Crystal record: Sn2WMoSe8 (Imm2)

Sn2WMoSe8 was built from Nb2WMoSe8 (Imm2; itself made from NbWSe4 by substitution) by replacing Nb by Sn.

We optimised the atoms and lattice with plane-wave r2SCAN+rVV10 in VASP, keeping the symmetry. For comparison we relaxed it with rev-vdW-DF2 (VASP).

Computing times, on virtual CPUs of a shared Intel Xeon server
Method | k-points | One run
r2SCAN+rVV10 (VASP) | 9×9×9 | 3.3 min on 16 CPUs
rev-vdW-DF2 (VASP) | 9×9×9 | 2.6 min on 12 CPUs
r2SCAN (VASP) | 9×9×9 | 8.1 min on 8 CPUs
One run is the wall time to compute the 12-atom cell from scratch, at fixed geometry with those k-points, plus any analysis of its bands, orbitals and charges, which differs between methods.

The density of states is a broadened average over interpolated bands, and can be 20% or more from the value at the Fermi level itself.

data_Sn2WMoSe8
_symmetry_space_group_name_H-M 'Imm2'
_symmetry_Int_Tables_number 44
_cell_length_a 3.534
_cell_length_b 25.688
_cell_length_c 6.125
_cell_angle_alpha 90
_cell_angle_beta 90
_cell_angle_gamma 90
loop_
_atom_site_label
_atom_site_fract_x
_atom_site_fract_y
_atom_site_fract_z
Se1 0 0.3179 0.6669
Se2 0 0.062 0.9984
Se3 0 0.4382 0.0014
Se4 0 0.1821 0.6666
Sn1 0 0.25 0
Mo1 0.5 0 0.1649
W1 0 0 0.6685

Formation energy (eV/atom): r2SCAN+rVV10 gives −0.308, rev-vdW-DF2 gives −0.248
Volume per atom (Å³): r2SCAN+rVV10 gives 23.17, rev-vdW-DF2 gives 23.04
Density of states within 0.4 eV of E_F (states/eV per atom): r2SCAN+rVV10 gives 0.19, rev-vdW-DF2 gives 0.33

It has no band gap in r2SCAN+rVV10, and the states at the Fermi level are mainly Se p. Local-orbital rev-vdW-DF2 in the program CP2K has no result, as its relaxation didn't settle in 14 steps.